Relaxed structures: PdNiB

Films of PdNiB with (100) faces were cut to different thicknesses. Each has the bulk's composition, and bare surfaces. Indices refer to the conventional cell of the ordered crystal (Pmn21). The in-plane lattice was held at the bulk's, and all atoms relaxed.

The (100) surface of PdNiB (Pmn21), 4.6 Å film, relaxed in PBE (Quantum ESPRESSO):
9
Lattice="4.5188 0 0 0 4.9519 0 0 0 16.0649" pbc="T T F"
Pd 2.146 1.692 6.429
B 0.999 0 6.555
Ni 0.175 3.25 6.807
Ni 0 0.8 8.032
B 3.316 2.385 8.032
Pd 2.39 4.263 8.032
Ni 0.175 3.25 9.258
B 0.999 0 9.51
Pd 2.146 1.692 9.636

The (100) surface of PdNiB (Pmn21), 6.1 Å film, relaxed in PBE (Quantum ESPRESSO):
12
Lattice="4.5188 0 0 0 4.9519 0 0 0 17.5974" pbc="T T F"
Pd 2.231 1.708 6.441
B 1.101 4.945 6.538
Ni 0.306 3.247 7.034
Ni 0.105 0.779 7.98
B 3.398 2.365 8.048
Pd 2.472 4.288 7.992
B 1.12 4.841 9.55
Pd 2.047 1.812 9.605
Ni 4.414 3.255 9.618
Ni 4.213 0.771 10.563
B 3.417 2.469 11.06
Pd 2.288 4.184 11.156

The (100) surface of PdNiB (Pmn21), 7.7 Å film, relaxed in PBE (Quantum ESPRESSO):
15
Lattice="4.5188 0 0 0 4.9519 0 0 0 19.1299" pbc="T T F"
Pd 2.178 1.702 6.449
B 1.003 0.039 6.558
Ni 0.207 3.259 6.898
Ni 0.007 0.768 8.047
B 3.393 2.415 8.01
Pd 2.344 4.248 8.002
Pd 2.176 1.739 9.565
Ni 4.468 3.177 9.565
B 0.997 4.884 9.565
Ni 0.007 0.768 11.083
B 3.393 2.415 11.12
Pd 2.344 4.248 11.128
Ni 0.207 3.259 12.232
B 1.003 0.039 12.572
Pd 2.178 1.702 12.68
